Crystal record: BaSn2Ge (I-42m)

BaSn2Ge was modelled from BaGe3 (I4/mmm) by replacing 66.7% of the Ge by Sn in an ordered pattern.

Method
We optimised the atoms and lattice with plane-wave r2SCAN in our DFT code, keeping the symmetry. For comparison we relaxed it with the hybrid HSE06 (our DFT code), PBEsol (our DFT code) and the machine-learned potential MACE-MPA-0.

Computing times, on virtual CPUs of a shared Intel Xeon server
Method | k-points | One run
r2SCAN (our DFT code) | 5×5×5 | 2.8 min on 2 CPUs
PBEsol (our DFT code) | 5×5×5 | 3 min on 1 CPU
r2SCAN+SOC (our DFT code) | 5×5×5 | 3.7 min on 4 CPUs
MS-PBEl (VASP) | 5×5×5 | not given
HSEsol (our DFT code) | 5×5×5 | 1.9 min on 16 CPUs
HSE06 (our DFT code) | 5×5×5 | 2.2 min on 16 CPUs
MACE-MPA-0 | n/a | under 1 s on 1 CPU
One run is the wall time to compute the 16-atom cell from scratch, at fixed geometry with those k-points, plus any analysis of its bands, orbitals and charges, which differs between methods.

HSE06 tends to make a metal's bands too wide and its moments too large, so a GGA is often nearer to measurement. The density of states is a broadened average over interpolated bands, and can be 20% or more from the value at the Fermi level itself.

Structure
data_BaSn2Ge
_symmetry_space_group_name_H-M 'I-42m'
_symmetry_Int_Tables_number 121
_cell_length_a 8.45
_cell_length_b 8.45
_cell_length_c 13.256
_cell_angle_alpha 90
_cell_angle_beta 90
_cell_angle_gamma 90
loop_
_atom_site_label
_atom_site_fract_x
_atom_site_fract_y
_atom_site_fract_z
Sn1 0 0.3264 0
Sn2 0.1631 0.1631 0.408
Ge1 0.3123 0.3123 0.1159
Ba1 0 0.5 0.25
Ba2 0 0 0.1748

Properties
Property | r2SCAN | HSE06 | PBEsol | MACE-MPA-0
Formation energy (eV/atom) | −0.404 | −0.375 | −0.457 | −0.356
Volume per atom (Å³) | 29.58 | 29.33 | 28.13 | 30.13
Bulk modulus (GPa) | 39 | 38 | 42 | 35
Density of states within 0.4 eV of E_F (states/eV per atom) | 0.45 | 0.40 | 0.47 | n/a
Shear modulus (GPa) | 22 | 22 | 24 | 13
Debye temperature from elasticity (K) | 199 | 199 | 207 | 155

It has no band gap in r2SCAN. It has none in HSEsol or HSE06 either.

Stability
At 0 K, PBEsol finds no imaginary vibration at the zone centre. Its r2SCAN energy of mixing from BaGe3 and BaSn3 in the I4/mmm structure is +20 meV/atom.